Crystal record: CuAgV2O6 (R3)

This crystal was built from CuVO3 (R-3) by replacing 50% of the Cu by Ag in an ordered pattern.

r2SCAN: meta-GGA DFT (our DFT code), gave the structure
PBE0: hybrid DFT (our DFT code), relaxed for itself
PBEsol: plane-wave DFT (our DFT code), relaxed for itself

Computing times, on virtual CPUs of a shared AMD EPYC server
Method | k-points | One run
r2SCAN (our DFT code) | 6×6×6 | 51 s on 1 CPU
r2SCAN (VASP) | 6×6×6 | not given
PBEsol (our DFT code) | 6×6×6 | 32 s on 1 CPU
r2SCAN+rVV10 (VASP) | 6×6×6 | not given
MGGAC (VASP) | 6×6×6 | not given
PBE0 (our DFT code) | 3×3×3 | 43 s on 1 CPU
One run is the wall time to compute the 10-atom cell from scratch, at fixed geometry with those k-points, plus any analysis of its bands, orbitals and charges, which differs between methods. Semilocal runs correct the energies, forces and stresses of PBE0 (our DFT code) for a coarse k-mesh, and a single run's time leaves them out.

PBE0 is a global hybrid on PBE. PBE0 typically makes a semiconductor's gap 0.5 eV too wide.

Trigonal, R3 (No. 146, hexagonal axes), with a = 5.010 Å, c = 14.936 Å
O 9b (0.0242, 0.3352, 0.2621), 9b (0.6004, 0.0083, 0.0720)
V 3a (0, 0, 0.3529), 3a (0, 0, 0.6448)
Ag 3a (0, 0, 0.1399)
Cu 3a (0, 0, 0.8602)

V has 6 O at 1.74 to 2.12 Å; Cu has 6 O at 2.06 to 2.35 Å; Ag has 6 O at 2.26 to 2.44 Å.

Property | r2SCAN | PBE0 | PBEsol
Band gap (eV) | 0.92 | 2.96 | 0.84
Formation energy (eV/atom) | −1.847 | n/a | −1.700
Volume per atom (Å³) | 10.82 | 11.80 | 10.61
Bulk modulus (GPa) | n/a | 51 | 134
Harmonic-mean electron mass (m_e) | 2.043 | n/a | 1.917
Harmonic-mean hole mass (m_e) | n/a | n/a | 2.97

In r2SCAN the gap is indirect; the valence edge is mainly Cu d; the conduction edge is mainly V d. PBEsol+U in the program Quantum ESPRESSO disagrees on the harmonic-mean hole mass, giving 2.05 m_e. The hybrid HSE06 in our DFT code has no result, as it relaxes the crystal to another structure. The machine-learned potential MACE-MPA-0 has no result, as it relaxes the crystal to another structure.

At 0 K, r2SCAN finds no imaginary vibration at the zone centre. Its r2SCAN energy of mixing from CuVO3 and AgVO3 in the R-3 structure is +28 meV/atom.